Relaxed structures: SrHfO3

In SrHfO3, one Sr atom in 6 was replaced by Na, K or Sc. All runs used one cell of 30 atoms, in which the atoms and the lattice relaxed.

SrHfO3 (I4/mcm), relaxed in r2SCAN:
{"group": "I4/mcm", "cell": {"a": 5.743, "c": 8.294}, "sites": [["Hf", "4c", 0, 0, 0], ["O", "4a", 0, 0, 0.25], ["O", "8h", 0.1958, 0.3042, 0.5], ["Sr", "4b", 0, 0.5, 0.25]]}

SrHfO3 (I4/mcm), relaxed in r2SCAN+D3(BJ)-ATM:
{"group": "I4/mcm", "cell": {"a": 5.73, "c": 8.283}, "sites": [["Hf", "4c", 0, 0, 0], ["O", "4a", 0, 0, 0.25], ["O", "8h", 0.1952, 0.3048, 0.5], ["Sr", "4b", 0, 0.5, 0.25]]}

SrHfO3 (I4/mcm), relaxed in HISS:
{"group": "I4/mcm", "cell": {"a": 5.727, "c": 8.269}, "sites": [["Hf", "4c", 0, 0, 0], ["O", "4a", 0, 0, 0.25], ["O", "8h", 0.1957, 0.3043, 0.5], ["Sr", "4b", 0, 0.5, 0.25]]}

Na substituting for Sr in SrHfO3 (I4/mcm), 1 in 6, spin-polarized, relaxed in r2SCAN (doubtful: the cell, or its vacuum, may be too small for this result):
{"group": "I-42m", "cell": {"a": 5.743, "c": 24.859}, "sites": [["Hf", "4d", 0, 0.5, 0.25], ["Hf", "8h", 0, 0.5, 0.0823], ["Na", "2a", 0, 0, 0], ["O", "4c", 0, 0.5, 0], ["O", "8h", 0, 0.5, 0.1668], ["O", "8i", 0.1959, 0.1959, 0.5841], ["O", "8i", 0.1964, 0.1964, 0.25], ["O", "8i", 0.2017, 0.2017, 0.9141], ["Sr", "2b", 0, 0, 0.5], ["Sr", "4e", 0, 0, 0.1658], ["Sr", "4e", 0, 0, 0.3343]]}

Na substituting for Sr in SrHfO3 (I4/mcm), 1 in 6, spin-polarized, relaxed in PBEsol (doubtful: the cell, or its vacuum, may be too small for this result):
{"group": "I-42m", "cell": {"a": 5.713, "c": 24.805}, "sites": [["Hf", "4d", 0, 0.5, 0.25], ["Hf", "8h", 0, 0.5, 0.0823], ["Na", "2a", 0, 0, 0], ["O", "4c", 0, 0.5, 0], ["O", "8h", 0, 0.5, 0.1668], ["O", "8i", 0.1924, 0.1924, 0.5839], ["O", "8i", 0.1931, 0.1931, 0.25], ["O", "8i", 0.1986, 0.1986, 0.9135], ["Sr", "2b", 0, 0, 0.5], ["Sr", "4e", 0, 0, 0.1661], ["Sr", "4e", 0, 0, 0.3343]]}

Na substituting for Sr in SrHfO3 (I4/mcm), 1 in 6, spin-polarized, relaxed in r2SCAN+D3(BJ)-ATM (doubtful: the cell, or its vacuum, may be too small for this result):
{"group": "I-42m", "cell": {"a": 5.728, "c": 24.827}, "sites": [["Hf", "4d", 0, 0.5, 0.25], ["Hf", "8h", 0, 0.5, 0.0823], ["Na", "2a", 0, 0, 0], ["O", "4c", 0, 0.5, 0], ["O", "8h", 0, 0.5, 0.1667], ["O", "8i", 0.1948, 0.1948, 0.5841], ["O", "8i", 0.1956, 0.1956, 0.25], ["O", "8i", 0.2004, 0.2004, 0.9142], ["Sr", "2b", 0, 0, 0.5], ["Sr", "4e", 0, 0, 0.1659], ["Sr", "4e", 0, 0, 0.3341]]}

K substituting for Sr in SrHfO3 (I4/mcm), 1 in 6, spin-polarized, relaxed in r2SCAN (doubtful: the cell, or its vacuum, may be too small for this result):
{"group": "I-42m", "cell": {"a": 5.767, "c": 24.884}, "sites": [["Hf", "4d", 0, 0.5, 0.25], ["Hf", "8h", 0, 0.5, 0.0827], ["K", "2a", 0, 0, 0], ["O", "4c", 0, 0.5, 0], ["O", "8h", 0, 0.5, 0.1671], ["O", "8i", 0.1978, 0.1978, 0.2503], ["O", "8i", 0.2021, 0.2021, 0.5835], ["O", "8i", 0.2111, 0.2111, 0.9107], ["Sr", "2b", 0, 0, 0.5], ["Sr", "4e", 0, 0, 0.1666], ["Sr", "4e", 0, 0, 0.3353]]}

K substituting for Sr in SrHfO3 (I4/mcm), 1 in 6, spin-polarized, relaxed in PBEsol (doubtful: the cell, or its vacuum, may be too small for this result):
{"group": "I-42m", "cell": {"a": 5.736, "c": 24.82}, "sites": [["Hf", "4d", 0, 0.5, 0.25], ["Hf", "8h", 0, 0.5, 0.0828], ["K", "2a", 0, 0, 0], ["O", "4c", 0, 0.5, 0], ["O", "8h", 0, 0.5, 0.1671], ["O", "8i", 0.1943, 0.1943, 0.2502], ["O", "8i", 0.1983, 0.1983, 0.5833], ["O", "8i", 0.2073, 0.2073, 0.9103], ["Sr", "2b", 0, 0, 0.5], ["Sr", "4e", 0, 0, 0.1669], ["Sr", "4e", 0, 0, 0.3353]]}

K substituting for Sr in SrHfO3 (I4/mcm), 1 in 6, spin-polarized, relaxed in r2SCAN+D3(BJ)-ATM (doubtful: the cell, or its vacuum, may be too small for this result):
{"group": "I-42m", "cell": {"a": 5.753, "c": 24.85}, "sites": [["Hf", "4d", 0, 0.5, 0.25], ["Hf", "8h", 0, 0.5, 0.0827], ["K", "2a", 0, 0, 0], ["O", "4c", 0, 0.5, 0], ["O", "8h", 0, 0.5, 0.1671], ["O", "8i", 0.197, 0.197, 0.2504], ["O", "8i", 0.201, 0.201, 0.5835], ["O", "8i", 0.21, 0.21, 0.9107], ["Sr", "2b", 0, 0, 0.5], ["Sr", "4e", 0, 0, 0.1667], ["Sr", "4e", 0, 0, 0.3353]]}

K substituting for Sr in SrHfO3 (I4/mcm), 1 in 6, spin-polarized, relaxed in HSE06 (doubtful: the cell, or its vacuum, may be too small for this result):
{"group": "I-42m", "cell": {"a": 5.772, "c": 24.869}, "sites": [["Hf", "4d", 0, 0.5, 0.25], ["Hf", "8h", 0, 0.5, 0.0827], ["K", "2a", 0, 0, 0], ["O", "4c", 0, 0.5, 0], ["O", "8h", 0, 0.5, 0.1671], ["O", "8i", 0.1985, 0.1985, 0.2509], ["O", "8i", 0.2024, 0.2024, 0.5835], ["O", "8i", 0.2115, 0.2115, 0.9099], ["Sr", "2b", 0, 0, 0.5], ["Sr", "4e", 0, 0, 0.1668], ["Sr", "4e", 0, 0, 0.3361]]}

K substituting for Sr in SrHfO3 (I4/mcm), 1 in 6, spin-polarized, relaxed in HISS (doubtful: the cell, or its vacuum, may be too small for this result):
{"group": "I-42m", "cell": {"a": 5.752, "c": 24.806}, "sites": [["Hf", "4d", 0, 0.5, 0.25], ["Hf", "8h", 0, 0.5, 0.0826], ["K", "2a", 0, 0, 0], ["O", "4c", 0, 0.5, 0], ["O", "8h", 0, 0.5, 0.1671], ["O", "8i", 0.1985, 0.1985, 0.2509], ["O", "8i", 0.2017, 0.2017, 0.5836], ["O", "8i", 0.2112, 0.2112, 0.91], ["Sr", "2b", 0, 0, 0.5], ["Sr", "4e", 0, 0, 0.1668], ["Sr", "4e", 0, 0, 0.3361]]}

Sc substituting for Sr in SrHfO3 (I4/mcm), 1 in 6, spin-polarized, relaxed in r2SCAN (doubtful: the cell's symmetry or starting geometry may have kept it from a lower structure):
{"group": "I-42m", "cell": {"a": 5.694, "c": 24.857}, "sites": [["Hf", "4d", 0, 0.5, 0.25], ["Hf", "8h", 0, 0.5, 0.0819], ["O", "4c", 0, 0.5, 0], ["O", "8h", 0, 0.5, 0.1661], ["O", "8i", 0.1803, 0.1803, 0.9235], ["O", "8i", 0.1864, 0.1864, 0.5856], ["O", "8i", 0.1937, 0.1937, 0.2491], ["Sc", "2a", 0, 0, 0], ["Sr", "2b", 0, 0, 0.5], ["Sr", "4e", 0, 0, 0.1648], ["Sr", "4e", 0, 0, 0.3318]]}

Sc substituting for Sr in SrHfO3 (I4/mcm), 1 in 6, spin-polarized, relaxed in PBEsol (doubtful: the cell's symmetry or starting geometry may have kept it from a lower structure):
{"group": "I-42m", "cell": {"a": 5.661, "c": 24.791}, "sites": [["Hf", "4d", 0, 0.5, 0.25], ["Hf", "8h", 0, 0.5, 0.0818], ["O", "4c", 0, 0.5, 0], ["O", "8h", 0, 0.5, 0.166], ["O", "8i", 0.1765, 0.1765, 0.9253], ["O", "8i", 0.1835, 0.1835, 0.5859], ["O", "8i", 0.1901, 0.1901, 0.2488], ["Sc", "2a", 0, 0, 0], ["Sr", "2b", 0, 0, 0.5], ["Sr", "4e", 0, 0, 0.1647], ["Sr", "4e", 0, 0, 0.3315]]}

Sc substituting for Sr in SrHfO3 (I4/mcm), 1 in 6, spin-polarized, relaxed in r2SCAN+D3(BJ)-ATM (doubtful: the cell's symmetry or starting geometry may have kept it from a lower structure):
{"group": "I-42m", "cell": {"a": 5.681, "c": 24.825}, "sites": [["Hf", "4d", 0, 0.5, 0.25], ["Hf", "8h", 0, 0.5, 0.0819], ["O", "4c", 0, 0.5, 0], ["O", "8h", 0, 0.5, 0.1661], ["O", "8i", 0.1798, 0.1798, 0.9236], ["O", "8i", 0.1859, 0.1859, 0.5856], ["O", "8i", 0.193, 0.193, 0.2491], ["Sc", "2a", 0, 0, 0], ["Sr", "2b", 0, 0, 0.5], ["Sr", "4e", 0, 0, 0.1648], ["Sr", "4e", 0, 0, 0.3318]]}

Sc substituting for Sr in SrHfO3 (I4/mcm), 1 in 6, spin-polarized, relaxed in HSE06 (doubtful: the cell's symmetry or starting geometry may have kept it from a lower structure):
{"group": "I-42m", "cell": {"a": 5.7, "c": 24.835}, "sites": [["Hf", "4d", 0, 0.5, 0.25], ["Hf", "8h", 0, 0.5, 0.082], ["O", "4c", 0, 0.5, 0], ["O", "8h", 0, 0.5, 0.1661], ["O", "8i", 0.1812, 0.1812, 0.9227], ["O", "8i", 0.1869, 0.1869, 0.5854], ["O", "8i", 0.194, 0.194, 0.2493], ["Sc", "2a", 0, 0, 0], ["Sr", "2b", 0, 0, 0.5], ["Sr", "4e", 0, 0, 0.165], ["Sr", "4e", 0, 0, 0.3321]]}

Sc substituting for Sr in SrHfO3 (I4/mcm), 1 in 6, spin-polarized, relaxed in HISS (doubtful: the cell's symmetry or starting geometry may have kept it from a lower structure):
{"group": "I-42m", "cell": {"a": 5.685, "c": 24.775}, "sites": [["Hf", "4d", 0, 0.5, 0.25], ["Hf", "8h", 0, 0.5, 0.0821], ["O", "4c", 0, 0.5, 0], ["O", "8h", 0, 0.5, 0.1661], ["O", "8i", 0.1818, 0.1818, 0.9222], ["O", "8i", 0.1873, 0.1873, 0.5851], ["O", "8i", 0.194, 0.194, 0.2494], ["Sc", "2a", 0, 0, 0], ["Sr", "2b", 0, 0, 0.5], ["Sr", "4e", 0, 0, 0.1651], ["Sr", "4e", 0, 0, 0.3322]]}
